Computed properties of Ta4BC (I422)

Ta4BC was modelled from Ta2B (I4/mcm) by replacing 50% of the B by C in an ordered pattern.

Our DFT code relaxed the cell in r2SCAN, with our DFT code's soft PAW datasets, plane waves to 500 eV, Gaussian smearing of 0.1 eV. A copy was also relaxed with the machine-learned potential PET-OMAD-S and PBE (our DFT code).

Computing times, on virtual CPUs of a shared Intel Xeon (Granite Rapids) server
Method | k-points | One run
r2SCAN (our DFT code) | 9×9×9 | 92 s on 1 CPU
r2SCAN (VASP) | 9×9×9 | not given
PBE (our DFT code) | 9×9×9 | 12 s on 1 CPU
LAK (VASP) | 9×9×9 | not given
PET-OMAD-S | n/a | under 1 s on 1 CPU
One run is the wall time to compute the 6-atom cell from scratch, at fixed geometry with those k-points, plus any analysis of its bands, orbitals and charges, which differs between methods.

A machine-learned potential finds that this structure, once disturbed, distorts and gains at least 6 meV per atom. The density of states is a broadened average over interpolated bands, and can be 20% or more from the value at the Fermi level itself. The formation energy's elemental references include diamond-cubic C. The k-mesh alone can make changes of about 3% in the density of states, so its trend here is hardly resolved.

The crystal is tetragonal (I422). Its primitive cell in POSCAR format:
Ta4BC
1.0
2.47 -2.8344 2.8344
2.47 2.8344 -2.8344
-2.47 2.8344 2.8344
B C Ta
1 1 4
Direct
0.75 0.75 0
0.25 0.25 0
0.1696 0.3304 0.5
0.3304 0.8304 0.1609
0.8304 0.6696 0.5
0.6696 0.1696 0.8391

Property | Method and value
Formation energy (eV/atom) | r2SCAN gives −0.384, PET-OMAD-S gives −0.380, PBE gives −0.336
Volume per atom (Å³) | r2SCAN gives 13.23, PET-OMAD-S gives 13.01, PBE gives 13.39
Bulk modulus (GPa) | PET-OMAD-S gives 258
Density of states at E_F (states/eV per atom) | r2SCAN gives 0.44, PBE gives 0.50

It has no band gap in r2SCAN, and the states at the Fermi level are mainly Ta d.

At 0 K, PET-OMAD-S finds no imaginary vibration in a supercell of 48 atoms.